Orthorhombic Nb2Ta2CN2 from first principles

Nb2Ta2CN2 was derived from Nb2Mo2CN2 (Imm2; itself made from Nb4N3 by substitution) by replacing Mo by Ta.

The geometry is from r2SCAN (500 eV cutoff) under symmetry constraints. Values from the hybrid HSE06 follow a separate relaxation.

Computing times, on virtual CPUs of a shared AMD EPYC server
Method | k-points | One run
r2SCAN | 12×12×12 | 2.7 min on 1 CPU
r2SCAN+SOC | 12×12×12 | 1.9 min on 4 CPUs
HSE03 | 10×10×10 | 56 s on 8 CPUs
HSE06 | 10×10×10 | 68 s on 8 CPUs
PBEsol+DMFT (w2dynamics) | 10×10×10 | not given
One run is the wall time to compute the 7-atom cell from scratch, at fixed geometry with those k-points, plus any analysis of its bands, orbitals and charges, which differs between methods. DMFT's k-points and times are for primitive cells, which can have fewer atoms, and one run covers its bands and all the iterations of its loop.

The formation energy's elemental references include diamond-cubic C. The resistivity is only the part that phonons cause in a perfect, ordered crystal, by the Boltzmann equation with harmonic phonons and no thermal expansion. In tests, half of 74 compounds measured 1.1 to 2 times r2SCAN's value, or 1.2 to 2.1 times PBEsol's, in part from their defects. A quarter measured more, carbides often several times as much, and a few about a third less than was computed. Spin-orbit coupling is left out, and can matter with Ta: in tests with Ta, W, Re, Ir and Pt, leaving it out put the resistivity 4 to 36% low. With a mean free path under about 3 nm a real metal's resistivity begins to saturate. That is left out, and may be why PBEsol puts titanium's and vanadium's about 25% high. Vanadium's is 60% high in r2SCAN, which makes its coupling too strong. The mean over directions is the inverse of the mean conductivity, and is near a polycrystal's value. HSE06 tends to make a metal's bands too wide and its moments too large, so a GGA is often nearer to measurement.

Property | Method and value
Formation energy (eV/atom) | r2SCAN gives −0.956, HSE06 gives −0.942
Volume per atom (Å³) | r2SCAN gives 12.06, HSE06 gives 11.90
Resistivity from phonons at 300 K (mean over directions), in μΩ cm | r2SCAN gives 46.4

It has no band gap in r2SCAN, and the states at the Fermi level are mainly Nb d and Ta d. It has none in HSE03 or HSE06 either. PBEsol in a DFT program disagrees on the resistivity from phonons at 300 K (mean over directions), giving 34.6 μΩ cm. Dynamical mean-field theory (PBEsol+DMFT in w2dynamics; U = 3.1 eV and J = 0.48 eV on Nb d; a static U of 6 eV on N p) describes the paramagnet at 600 K. Such results depend on U and J, and some true Mott insulators stay metals. The paramagnet is a Fermi liquid. It has a mass enhancement of 1.1 and no large unscreened d moment.

At 0 K, r2SCAN finds no imaginary vibration in a supercell of 448 atoms.

Orthorhombic, Imm2 (No. 44), with a = 4.403 Å, b = 4.425 Å, c = 8.665 Å
C 2a (0, 0, 0.002)
N 2b (1/2, 0, 0.247), 2b (0, 1/2, 0.251)
Nb 2a (0, 0, 0.755), 2b (1/2, 0, 0.499)
Ta 2b (0, 1/2, 0.499), 2a (0, 0, 0.247)